Sc2SnO (P63/mmc)

Sc2SnO was derived from Sc2ZrO (P63/mmc) by replacing Zr by Sn.

Structure relaxed by r2SCAN in the program VASP. Also run on that structure: the hybrid HSE06 (VASP). Relaxed separately: PBEsol (VASP) and the machine-learned potential MACE-MPA-0.

Computing times, on virtual CPUs of a shared Intel Xeon server
Method | k-points | One run
r2SCAN (VASP) | 15×15×3 | not given
r2SCAN (GPAW) | 15×15×3 | 8.8 min on 8 CPUs
PBEsol (VASP) | 15×15×3 | not given
MS2 (VASP) | 15×15×3 | not given
OFR2 (VASP) | 15×15×3 | not given
HSE06 (VASP) | 12×12×2 | not given
MACE-MPA-0 | n/a | under 1 s on 1 CPU
One run is the wall time to compute the 8-atom cell from scratch, at fixed geometry with those k-points, plus any analysis of its bands, orbitals and charges, which differs between methods. HSE06 (VASP) takes its exact exchange from every second k-point along each axis.

HSE06 tends to make a metal's bands too wide and its moments too large, so a GGA is often nearer to measurement. The density of states is a broadened average over interpolated bands, and can be 20% or more from the value at the Fermi level itself.

{"space_group": "P63/mmc (No. 194)", "abc_angstrom": [3.294, 3.294, 14.256], "angles": [90, 90, 120], "sites": [["O", "2a", 0, 0, 0], ["Sc", "4f", 0.6667, 0.3333, 0.0849], ["Sn", "2c", 0.3333, 0.6667, 0.25]]}

Property | r2SCAN | HSE06 | PBEsol | MACE-MPA-0
Formation energy (eV/atom) | −1.852 | n/a | −1.856 | −1.788
Volume per atom (Å³) | 16.75 | n/a | 16.28 | 17.15
Bulk modulus (GPa) | n/a | n/a | n/a | 93
Density of states at E_F (states/eV per atom) | 0.45 | 0.37 | 0.46 | n/a

It has no band gap in r2SCAN, and the states at the Fermi level are mainly Sc d. It has none in HSE06 either.

At 0 K, MACE-MPA-0 finds no imaginary vibration in a supercell of 32 atoms.